Relaxed structures: MnO

In MnO, every Mn atom was replaced by Fe, Co or Zn. Each began in the structure of MnO, and the atoms and the lattice relaxed within its symmetry.

MnO (Cmc21), spin-polarized, relaxed in PBEsol:
{"group": "Cmc2_1", "cell": {"a": 3.305, "b": 5.301, "c": 5.464}, "sites": [["Mn", "4a", 0, 0.313, 0.998], ["O", "4a", 0, 0.3399, 0.6375]]}

MnO (Cmc21), spin-polarized, relaxed in HSE12s (doubtful: it relaxed to a cell whose proportions differ from the given one's by over 8%):
{"group": "Cmc2_1", "cell": {"a": 3.414, "b": 5.78, "c": 5.377}, "sites": [["Mn", "4a", 0, 0.3254, 0.491], ["O", "4a", 0, 0.3373, 0.8735]]}

ZnO (P63mc), relaxed in HSE12s:
{"group": "P6_3mc", "cell": {"a": 3.238, "c": 5.192}, "sites": [["O", "2b", "1/3", "2/3", 0.3728], ["Zn", "2b", "1/3", "2/3", 0.9917]]}

FeO (Cmc21), held on the lattice of MnO, spin-polarized, relaxed in PBEsol:
{"group": "Cmc2_1", "cell": {"a": 3.306, "b": 5.302, "c": 5.462}, "sites": [["Fe", "4a", 0, 0.3506, 0.9999], ["O", "4a", 0, 0.3073, 0.6356]]}

FeO (Cmc21), held on the lattice of MnO, spin-polarized, relaxed in r2SCAN:
{"group": "Cmc2_1", "cell": {"a": 3.375, "b": 5.599, "c": 5.435}, "sites": [["Fe", "4a", 0, 0.366, 0.4939], ["O", "4a", 0, 0.2923, 0.8706]]}

FeO (Cmc21), held on the lattice of MnO, spin-polarized, relaxed in HSE12s (doubtful: it relaxed to a cell whose proportions differ from the given one's by over 8%):
{"group": "Cmc2_1", "cell": {"a": 3.414, "b": 5.78, "c": 5.379}, "sites": [["Fe", "4a", 0, 0.3381, 0.487], ["O", "4a", 0, 0.3168, 0.8775]]}

FeO (Cmc21), held on the lattice of MnO, spin-polarized, relaxed in HSE06 (doubtful: it relaxed to a cell whose proportions differ from the given one's by over 8%):
{"group": "Cmc2_1", "cell": {"a": 3.408, "b": 5.725, "c": 5.408}, "sites": [["Fe", "4a", 0, 0.3458, 0.4901], ["O", "4a", 0, 0.3107, 0.8744]]}
